Crystal record: Ag3SeH (Pm-3m)

Ag3SeH was built from Na3TeH (Pm-3m) by replacing Te by Se, then replacing Na by Ag.

VASP relaxed the cell in r2SCAN, with PBE PAW potentials (H, Se, Ag), a 520 eV cutoff, Gaussian smearing of 0.02 eV. That geometry also served for RPA@r2SCAN (VASP). A copy was also relaxed with PBEsol (Quantum ESPRESSO).

Computing times, on virtual CPUs of a shared Intel Xeon server
Method | k-points | One run
r2SCAN (VASP) | 5×5×5 | not given
r2SCAN (GPAW) | 5×5×5 | 55 s on 2 CPUs
PBEsol (Quantum ESPRESSO) | 5×5×5 | not given
mTASK (VASP) | 5×5×5 | not given
MS2 (GPAW) | 5×5×5 | 54 s on 2 CPUs
RPA@r2SCAN (VASP) | n/a | not given
One run is the wall time to compute the 5-atom cell from scratch, at fixed geometry with those k-points, plus any analysis of its bands, orbitals and charges, which differs between methods. The RPA's time for a cell covers about twenty starts of its program, on the primitive cell and several k-meshes, which count as one run.

A machine-learned potential finds that this structure, once disturbed, distorts and gains at least 50 meV per atom. The RPA's numerical error is about 5 meV per atom in a crystal with a clear gap and 15 in one without, or at times three times that, so it doesn't resolve smaller differences.

Property | Method and value
Formation energy (eV/atom) | r2SCAN gives 0.100, PBEsol gives 0.106, RPA@r2SCAN gives 0.130
Volume per atom (Å³) | r2SCAN gives 15.68, PBEsol gives 14.93
Bulk modulus (GPa) | PBEsol gives 100
Shear modulus (GPa) | PBEsol gives 17
Debye temperature from elasticity (K) | PBEsol gives 190
Highest TO phonon at Γ (cm⁻¹) | PBEsol gives 424

It has no band gap in r2SCAN.

At 0 K, PBEsol finds it unstable, with imaginary vibration at the zone centre (down to 112i cm⁻¹). In r2SCAN it is unstable against its elements.

data_Ag3SeH
_symmetry_space_group_name_H-M 'Pm-3m'
_symmetry_Int_Tables_number 221
_cell_length_a 4.28
_cell_length_b 4.28
_cell_length_c 4.28
_cell_angle_alpha 90
_cell_angle_beta 90
_cell_angle_gamma 90
loop_
_atom_site_label
_atom_site_fract_x
_atom_site_fract_y
_atom_site_fract_z
H1 0.5 0.5 0.5
Ag1 0 0.5 0.5
Se1 0 0 0

Ag has 2 H at 2.14 and 4 Se at 3.03 Å.